Triclinic MoWCr10 from first principles

This crystal was built from WCr5 (C2/m) by replacing 50% of the W by Re in an ordered pattern, then replacing Re by Mo.

How was it computed?
The geometry is from r2SCAN (our DFT code, 500 eV cutoff) under symmetry constraints. Values from the hybrid HSE06 (our DFT code) and PBEsol (our DFT code) follow a separate relaxation.

Computing times, on virtual CPUs of a shared AMD EPYC server
Method | k-points | One run
r2SCAN (our DFT code) | 7×6×5 | 1.9 min on 1 CPU
r2SCAN (VASP) | 7×6×5 | not given
PBEsol (our DFT code) | 7×6×5 | 84 s on 1 CPU
OFR2 (VASP) | 7×6×5 | not given
r2SCAN (our DFT code, second run) | 7×6×5 | 60 s on 2 CPUs
HSE06 (our DFT code) | 7×6×5 | 64 s on 8 CPUs
HISS (our DFT code) | 7×6×5 | 76 s on 8 CPUs
One run is the wall time to compute the 12-atom cell from scratch, at fixed geometry with those k-points, plus any analysis of its bands, orbitals and charges, which differs between methods.

The properties listed below are for a state with no moment on Cr. HSE06 tends to make a metal's bands too wide and its moments too large, so a GGA is often nearer to measurement. The density of states is a broadened average over interpolated bands, and can be 20% or more from the value at the Fermi level itself.

Where are the atoms?
The crystal is triclinic (P-1). Its primitive cell in fractional coordinates:
a, b, c = 4.792, 5.799, 6.317 Å; α, β, γ = 103.3°, 69.82°, 72.47°
Cr 0.501 0.7495 0.499
Cr 0.499 0.2505 0.501
Cr 0.0007 0.8356 0.3416
Cr 0.0003 0.335 0.3417
Cr 0.9993 0.1644 0.6584
Cr 0.9997 0.665 0.6583
Cr 0.509 0.0789 0.826
Cr 0.5099 0.5797 0.8266
Cr 0.491 0.9211 0.174
Cr 0.4901 0.4203 0.1734
Mo 0 0 0
W 0 0.5 0

What does the calculation predict?
Property | r2SCAN | HSE06 | PBEsol
Formation energy (eV/atom) | 0.275 | 0.916 | 0.058
Volume per atom (Å³) | 12.15 | 11.95 | 11.95
Bulk modulus (GPa) | n/a | n/a | 281
Density of states within 0.4 eV of E_F (states/eV per atom) | 0.68 | 0.45 | 0.78
Shear modulus (GPa) | n/a | n/a | 123
Debye temperature from elasticity (K) | n/a | n/a | 530

It has no band gap in r2SCAN, and the states at the Fermi level are mainly Cr d. It has none in HSE06 or HISS either.

What is known of its stability?
At 0 K, PBEsol finds no imaginary vibration at the zone centre. In r2SCAN it is unstable against its elements.